Crystal record: AlGe2Sb (I-42d)

AlGe2Sb was modelled from GaGe2Sb (I-42d) by replacing Ga by Al.

The DFT code relaxed the cell in r2SCAN, with the DFT code's soft PAW datasets, plane waves to 500 eV, Gaussian smearing of 0.1 eV. A copy was also relaxed with the hybrid HSE06 and PBEsol.

Computing times, on virtual CPUs of a shared Intel Xeon server
Method | k-points | One run
r2SCAN | 8×8×8 | 3.3 min on 2 CPUs
PBEsol | 8×8×8 | 4.3 min on 1 CPU
HSE06 | 8×8×8 | 3.7 min on 16 CPUs
One run is the wall time to compute the 8-atom cell from scratch, at fixed geometry with those k-points, plus any analysis of its bands, orbitals and charges, which differs between methods.

Spin-orbit coupling is left out of the properties listed below, though the crystal holds Sb. The hardness isn't simulated, but is estimated as 0.151 times the shear modulus, by Teter's empirical rule. In tests on known covalent crystals, that was typically within 20% of the measured hardness, and at times 50% off. It leaves out the hardening of real samples by alloying, dopants and other defects.

The crystal is tetragonal (I-42d). Its primitive cell in extended XYZ format, in Å:
8
Lattice="-2.9711 2.9711 5.9869 2.9711 -2.9711 5.9869 2.9711 2.9711 -5.9869" pbc="T T T"
Al 0 2.971 2.993
Al 0 0 0
Ge 1.486 1.633 4.49
Ge 1.633 -1.486 7.484
Ge 1.486 1.338 -1.497
Ge 1.338 4.457 1.497
Sb 2.971 0 2.993
Sb 0 0 5.987

Property | Method and value
Band gap (eV) | r2SCAN gives 0.50, HSE06 gives 0.79, PBEsol gives 0.20
Formation energy (eV/atom) | r2SCAN gives 0.012, HSE06 gives 0.010, PBEsol gives 0.070
Volume per atom (Å³) | r2SCAN gives 26.42, HSE06 gives 26.46, PBEsol gives 26.28
Bulk modulus (GPa) | r2SCAN gives 59, PBEsol gives 57
Vickers hardness estimate (GPa) | r2SCAN gives 5.7, PBEsol gives 5.0

In r2SCAN the gap is indirect; the valence edge is mainly Ge p. r2SCAN+SOC in a DFT program has no result, as its electronic state failed the program's own checks.

At 0 K, PBEsol finds no imaginary vibration at the zone centre.